Relaxed structures: InGa2AsSb2

In InGa2AsSb2, every As atom was replaced by N or P. Each began in the structure of InGa2AsSb2, and the atoms and the lattice relaxed within its symmetry.

InGa2AsSb2 (Cm), relaxed in r2SCAN (our DFT code):
{"group": "Cm", "cell": {"a": 14.344, "b": 4.317, "c": 6.125, "beta": 115.01}, "sites": [["As", "2a", 0.3411, 0.5, 0.1037], ["Ga", "2a", 0.3359, 0, 0.3161], ["Ga", "2a", 0.4893, 0.5, 0.0005], ["In", "2a", 0.1755, 0.5, 0.6874], ["Sb", "2a", 0.167, 0, 0.3911], ["Sb", "2a", 0.4912, 0, 0.7512]]}

InGa2AsSb2 (Cm), relaxed in PBEsol (our DFT code):
{"group": "Cm", "cell": {"a": 14.288, "b": 4.301, "c": 6.1, "beta": 115.01}, "sites": [["As", "2a", 0.3409, 0.5, 0.1039], ["Ga", "2a", 0.3358, 0, 0.3159], ["Ga", "2a", 0.4893, 0.5, 0.0003], ["In", "2a", 0.1756, 0.5, 0.6876], ["Sb", "2a", 0.1669, 0, 0.3913], ["Sb", "2a", 0.4914, 0, 0.7511]]}

InGa2AsSb2 (Cm), relaxed in LDA (CP2K):
{"group": "Cm", "cell": {"a": 14.175, "b": 4.268, "c": 6.053, "beta": 115.02}, "sites": [["As", "2a", 0.3409, 0.5, 0.1037], ["Ga", "2a", 0.3358, 0, 0.3163], ["Ga", "2a", 0.4897, 0.5, 0.0001], ["In", "2a", 0.1753, 0.5, 0.687], ["Sb", "2a", 0.167, 0, 0.3917], ["Sb", "2a", 0.4914, 0, 0.7511]]}

InGa2NSb2 (Cm), relaxed in LDA (CP2K):
{"group": "Cm", "cell": {"a": 13.382, "b": 3.903, "c": 5.689, "beta": 114.3}, "sites": [["Ga", "2a", 0.3391, 0, 0.2574], ["Ga", "2a", 0.467, 0.5, 0.0171], ["In", "2a", 0.1963, 0.5, 0.7491], ["N", "2a", 0.3425, 0.5, 0.106], ["Sb", "2a", 0.1684, 0, 0.3803], ["Sb", "2a", 0.4865, 0, 0.7402]]}

InGa2PSb2 (Cm), relaxed in PBEsol (our DFT code):
{"group": "Cm", "cell": {"a": 14.105, "b": 4.238, "c": 6.024, "beta": 114.88}, "sites": [["Ga", "2a", 0.3362, 0, 0.3062], ["Ga", "2a", 0.4849, 0.5, 0.0019], ["In", "2a", 0.1799, 0.5, 0.6975], ["P", "2a", 0.3411, 0.5, 0.1049], ["Sb", "2a", 0.1671, 0, 0.3899], ["Sb", "2a", 0.4908, 0, 0.7496]]}

InGa2PSb2 (Cm), relaxed in LDA (CP2K):
{"group": "Cm", "cell": {"a": 13.993, "b": 4.206, "c": 5.977, "beta": 114.89}, "sites": [["Ga", "2a", 0.3362, 0, 0.3064], ["Ga", "2a", 0.4853, 0.5, 0.0019], ["In", "2a", 0.1795, 0.5, 0.697], ["P", "2a", 0.3412, 0.5, 0.1047], ["Sb", "2a", 0.1672, 0, 0.3904], ["Sb", "2a", 0.4906, 0, 0.7497]]}

InGa2PSb2 (Cm), held on the lattice of InGa2AsSb2, relaxed in r2SCAN (our DFT code):
{"group": "Cm", "cell": {"a": 14.346, "b": 4.32, "c": 6.121, "beta": 115.0}, "sites": [["Ga", "2a", 0.3362, 0, 0.3076], ["Ga", "2a", 0.4849, 0.5, 0.0018], ["In", "2a", 0.1795, 0.5, 0.6956], ["P", "2a", 0.3413, 0.5, 0.1032], ["Sb", "2a", 0.1672, 0, 0.3909], ["Sb", "2a", 0.4909, 0, 0.7509]]}

InGa2PSb2 (Cm), held on the lattice of InGa2AsSb2, relaxed in PBEsol (our DFT code):
{"group": "Cm", "cell": {"a": 14.291, "b": 4.306, "c": 6.094, "beta": 114.98}, "sites": [["Ga", "2a", 0.3362, 0, 0.3068], ["Ga", "2a", 0.4848, 0.5, 0.0017], ["In", "2a", 0.1797, 0.5, 0.6961], ["P", "2a", 0.341, 0.5, 0.1037], ["Sb", "2a", 0.1672, 0, 0.3909], ["Sb", "2a", 0.4911, 0, 0.7507]]}

InGa2PSb2 (Cm), held on the lattice of InGa2AsSb2, relaxed in LDA (CP2K):
{"group": "Cm", "cell": {"a": 14.177, "b": 4.273, "c": 6.047, "beta": 114.99}, "sites": [["Ga", "2a", 0.3361, 0, 0.307], ["Ga", "2a", 0.4852, 0.5, 0.0017], ["In", "2a", 0.1793, 0.5, 0.6956], ["P", "2a", 0.3411, 0.5, 0.1036], ["Sb", "2a", 0.1673, 0, 0.3915], ["Sb", "2a", 0.491, 0, 0.7507]]}
